Crystal record: MoSiSb (P4/nmm)

MoSiSb was derived from NbSiSb (P4/nmm) by replacing Nb by Mo.

How was it computed?
Our DFT code relaxed the cell in r2SCAN, with our DFT code's soft PAW datasets, plane waves to 500 eV, Gaussian smearing of 0.1 eV. A copy was also relaxed with PBEsol (our DFT code).

Computing times, on virtual CPUs of a shared AMD EPYC server
Method | k-points | One run
r2SCAN (our DFT code) | 11×11×5 | 36 s on 1 CPU
PBEsol (our DFT code) | 11×11×5 | 26 s on 1 CPU
SCAN (VASP) | 11×11×5 | not given
mBEEF (VASP) | 11×11×5 | not given
HSE06 (our DFT code) | 9×9×4 | 2.1 min on 4 CPUs
One run is the wall time to compute the 6-atom cell from scratch, at fixed geometry with those k-points, plus any analysis of its bands, orbitals and charges, which differs between methods.

A machine-learned potential finds that this structure, once disturbed, distorts and gains at least 7 meV per atom. The plasma energy is the unscreened one, from the bands' slopes on the Fermi surface, which was sampled on a fine grid of its own, and not on the k-mesh. It is not the plasmon's energy, which is shifted by transitions between bands. Among metals that have been measured, Drude fits to optical data mostly come within 10% of such values for simple and noble metals. They are up to about 40% lower for transition metals and their compounds, and lower still for strongly correlated ones. The mean over directions is a root mean square. The product ρλ of resistivity and mean free path follows from the Fermi surface alone, which was sampled on a fine grid of its own, and not on the k-mesh. It assumes one mean free path λ for all electrons, and gives neither ρ nor λ by itself. The smaller it is, the less resistivity a thin film's or wire's surfaces add. As a guide to real films it is rough: among metals that have been measured, fits to resistivity against thickness match it for some, and are larger for most, at times tenfold. The mean over directions is a harmonic one, and can be far from the value in any one direction: here the values in the basal plane and along c differ by a factor of up to 2.0.

Where are the atoms?
The crystal is tetragonal (P4/nmm). Its primitive cell in extended XYZ format, in Å:
6
Lattice="3.606 0 0 0 3.606 0 0 0 8.0704" pbc="T T T"
Si 0 0 0
Si 1.803 1.803 0
Mo 1.803 0 1.834
Mo 0 1.803 6.236
Sb 1.803 0 5.038
Sb 0 1.803 3.033

What is known of its stability?
At 0 K, PBEsol finds no imaginary vibration at the zone centre.

What does the calculation predict?
Property | r2SCAN | PBEsol
Formation energy (eV/atom) | −0.112 | −0.208
Volume per atom (Å³) | 17.49 | 17.14
Drude plasma energy (mean over directions), in eV | 3.64 | 3.57
Resistivity times mean free path, ρλ (mean over directions), in 10⁻¹⁶ Ω m² | 15.0 | 14.0

It has no band gap in r2SCAN, and the states at the Fermi level are mainly Mo d. It has none in HSE06 either.